Relaxed structures: Cu3AgI4

In Cu3AgI4, one Ag atom in 4 was replaced by Zn or Cd. All runs used one cell of 32 atoms, in which the atoms and the lattice relaxed.

Cu3AgI4 (P-43m), relaxed in PBEsol (GPAW):
{"group": "P-43m", "cell": {"a": 6.097}, "sites": [["Ag", "1a", 0, 0, 0], ["Cu", "3c", 0, 0.5, 0.5], ["I", "4e", 0.2621, 0.2621, 0.2621]]}

Cu3AgI4 (P-43m), relaxed in r2SCAN (GPAW):
{"group": "P-43m", "cell": {"a": 6.188}, "sites": [["Ag", "1a", 0, 0, 0], ["Cu", "3c", 0, 0.5, 0.5], ["I", "4e", 0.2627, 0.2627, 0.2627]]}

Zn substituting for Ag in Cu3AgI4 (P-43m), 1 in 4, spin-polarized, relaxed in PBEsol (GPAW):
{"group": "I-43m", "cell": {"a": 12.221}, "sites": [["Ag", "6b", 0, 0, 0.5], ["Cu", "24g", 0.0003, 0.2506, 0.7494], ["I", "8c", 0.1335, 0.1335, 0.1335], ["I", "24g", 0.1307, 0.1307, 0.6311], ["Zn", "2a", 0, 0, 0]]}

Cd substituting for Ag in Cu3AgI4 (P-43m), 1 in 4, spin-polarized, relaxed in PBEsol (GPAW):
{"group": "I-43m", "cell": {"a": 12.267}, "sites": [["Ag", "6b", 0, 0, 0.5], ["Cd", "2a", 0, 0, 0], ["Cu", "24g", 0.0009, 0.2523, 0.7477], ["I", "8c", 0.1397, 0.1397, 0.1397], ["I", "24g", 0.1297, 0.1297, 0.6315]]}

Cd substituting for Ag in Cu3AgI4 (P-43m), 1 in 4, spin-polarized, relaxed in r2SCAN (GPAW):
{"group": "I-43m", "cell": {"a": 12.454}, "sites": [["Ag", "6b", 0, 0, 0.5], ["Cd", "2a", 0, 0, 0], ["Cu", "24g", 0.0003, 0.2526, 0.7474], ["I", "8c", 0.1403, 0.1403, 0.1403], ["I", "24g", 0.1297, 0.1297, 0.6321]]}
